Crystal record: MoTa2V3C3 (P3m1)

This crystal was derived from TiTa2V3C3 (P3m1; itself made from Ta2C by substitution) by replacing Ti by Mo.

Method
Structure relaxed by r2SCAN in a DFT program. Relaxed separately: the hybrid HSE06.

Computing times, on virtual CPUs of a shared Intel Xeon server
Method | k-points | One run
r2SCAN | 13×13×3 | 1.9 min on 1 CPU
r2SCAN+SOC | 13×13×3 | 2.5 min on 2 CPUs
HSE06 | 12×12×3 | 2.1 min on 6 CPUs
One run is the wall time to compute the 9-atom cell from scratch, at fixed geometry with those k-points, plus any analysis of its bands, orbitals and charges, which differs between methods.

The formation energy's elemental references include diamond-cubic C. The resistivity is only the part that phonons cause in a perfect, ordered crystal, by the Boltzmann equation with harmonic phonons and no thermal expansion. In tests, half of 74 compounds measured 1.1 to 2 times r2SCAN's value, or 1.2 to 2.1 times PBEsol's, in part from their defects. A quarter measured more, carbides often several times as much, and a few about a third less than was computed. Spin-orbit coupling is left out, and can matter with Ta: in tests with Ta, W, Re, Ir and Pt, leaving it out put the resistivity 4 to 36% low. The mean over directions is the inverse of the mean conductivity, and is near a polycrystal's value. HSE06 tends to make a metal's bands too wide and its moments too large, so a GGA is often nearer to measurement.

Structure
data_MoTa2V3C3
_symmetry_space_group_name_H-M 'P3m1'
_symmetry_Int_Tables_number 156
_cell_length_a 2.998
_cell_length_b 2.998
_cell_length_c 14.003
_cell_angle_alpha 90
_cell_angle_beta 90
_cell_angle_gamma 120
loop_
_atom_site_label
_atom_site_fract_x
_atom_site_fract_y
_atom_site_fract_z
C1 0 0 0.9989
C2 0 0 0.3243
C3 0 0 0.6623
Mo1 0.3333 0.6667 0.086
V1 0.6667 0.3333 0.2472
V2 0.6667 0.3333 0.5851
V3 0.6667 0.3333 0.9229
Ta1 0.3333 0.6667 0.4176
Ta2 0.3333 0.6667 0.7557

Properties
Formation energy (eV/atom): r2SCAN gives −0.536, HSE06 gives −0.567
Volume per atom (Å³): r2SCAN gives 12.11, HSE06 gives 11.92
Resistivity from phonons at 300 K (mean over directions), in μΩ cm: r2SCAN gives 26.6

It has no band gap in r2SCAN, and the states at the Fermi level are mainly V d. It has none in HSE06 either.

Stability
At 0 K, r2SCAN finds no imaginary vibration in a supercell of 450 atoms.